Relaxed structures: Li2Mg4CoAu

A uniaxial stress strained Li2Mg4CoAu along [0001]. Positive strain is tensile. Indices refer to the conventional cell of the ordered crystal (R-3m). On the cubic axes of the simpler crystal in which Co and Au aren't told apart, [0001] is of the type <111>. The atoms and the rest of the lattice relaxed, so that the only stress is the imposed one.

Li2Mg4CoAu (R-3m), -2.4% uniaxial strain along [0001], relaxed in PBEsol:
{"group": "R-3m", "cell": {"a": 4.535, "c": 21.681}, "sites": [["Au", "3a", 0, 0, 0], ["Co", "3b", 0, 0, 0.5], ["Li", "6c", 0, 0, 0.2518], ["Mg", "6c", 0, 0, 0.1294], ["Mg", "6c", 0, 0, 0.3803]]}

Li2Mg4CoAu (R-3m), -1.2% uniaxial strain along [0001], relaxed in PBEsol:
{"group": "R-3m", "cell": {"a": 4.525, "c": 21.947}, "sites": [["Au", "3a", 0, 0, 0], ["Co", "3b", 0, 0, 0.5], ["Li", "6c", 0, 0, 0.2515], ["Mg", "6c", 0, 0, 0.1294], ["Mg", "6c", 0, 0, 0.3803]]}

Li2Mg4CoAu (R-3m), +1.2% uniaxial strain along [0001], relaxed in PBEsol:
{"group": "R-3m", "cell": {"a": 4.506, "c": 22.48}, "sites": [["Au", "3a", 0, 0, 0], ["Co", "3b", 0, 0, 0.5], ["Li", "6c", 0, 0, 0.2507], ["Mg", "6c", 0, 0, 0.1295], ["Mg", "6c", 0, 0, 0.3802]]}

Li2Mg4CoAu (R-3m), +2.4% uniaxial strain along [0001], relaxed in PBEsol:
{"group": "R-3m", "cell": {"a": 4.497, "c": 22.747}, "sites": [["Au", "3a", 0, 0, 0], ["Co", "3b", 0, 0, 0.5], ["Li", "6c", 0, 0, 0.2503], ["Mg", "6c", 0, 0, 0.1296], ["Mg", "6c", 0, 0, 0.3801]]}

Li2Mg4CoAu (R-3m), +2.4% uniaxial strain along [0001], other dimensions held, relaxed in PBEsol:
{"group": "R-3m", "cell": {"a": 4.516, "c": 22.747}, "sites": [["Au", "3a", 0, 0, 0], ["Co", "3b", 0, 0, 0.5], ["Li", "6c", 0, 0, 0.2504], ["Mg", "6c", 0, 0, 0.1296], ["Mg", "6c", 0, 0, 0.3801]]}
